Relaxed structures: AgS

Films of AgS with (010) faces were cut to different thicknesses. Each has the bulk's composition, and bare surfaces. The in-plane lattice was held at the bulk's, and all atoms relaxed.

The (010) surface of AgS (C2/c), 4.2 Å film, relaxed in PBEsol (VASP):
8
Lattice="6.2002 -0.0051 0 -1.7398 5.7974 0 0 0 16.2103" pbc="T T F"
S 1.115 1.448 6.798
Ag 3.247 0.262 7.403
Ag 5.183 2.629 7.403
S 3.345 4.344 7.607
S 0.245 4.347 8.604
Ag 0.147 0.265 8.807
Ag 2.083 2.632 8.807
S 4.215 1.446 9.412

The (010) surface of AgS (C2/c), 6.4 Å film, relaxed in PBEsol (VASP):
12
Lattice="6.2002 -0.0051 0 -1.7398 5.7974 0 0 0 18.3292" pbc="T T F"
Ag 3.102 0 7.287
Ag 5.329 2.891 7.287
S 1.115 1.448 7.432
S 3.345 4.344 7.435
Ag 0 0 9.165
S 4.215 1.446 9.17
Ag 2.23 2.896 9.165
S 0.245 4.347 9.159
S 1.115 1.448 10.894
S 3.345 4.344 10.897
Ag -0.868 2.901 11.042
Ag 1.359 5.793 11.042

The (010) surface of AgS (C2/c), 8.5 Å film, relaxed in PBEsol (VASP):
16
Lattice="6.2002 -0.0051 0 -1.7398 5.7974 0 0 0 20.4481" pbc="T T F"
S 1.115 1.448 7.446
Ag -0.869 2.9 7.449
S 3.345 4.344 7.448
Ag 1.359 5.794 7.449
Ag 0 0.001 9.156
Ag 2.23 2.895 9.156
S 4.215 1.446 9.49
S 0.245 4.347 9.487
S 1.115 1.448 10.958
S 3.345 4.344 10.961
Ag 3.1 -0.002 11.292
Ag -0.87 2.898 11.292
S 4.215 1.446 13.002
Ag 2.231 2.897 12.999
S 0.245 4.347 13
Ag 4.459 5.791 12.999
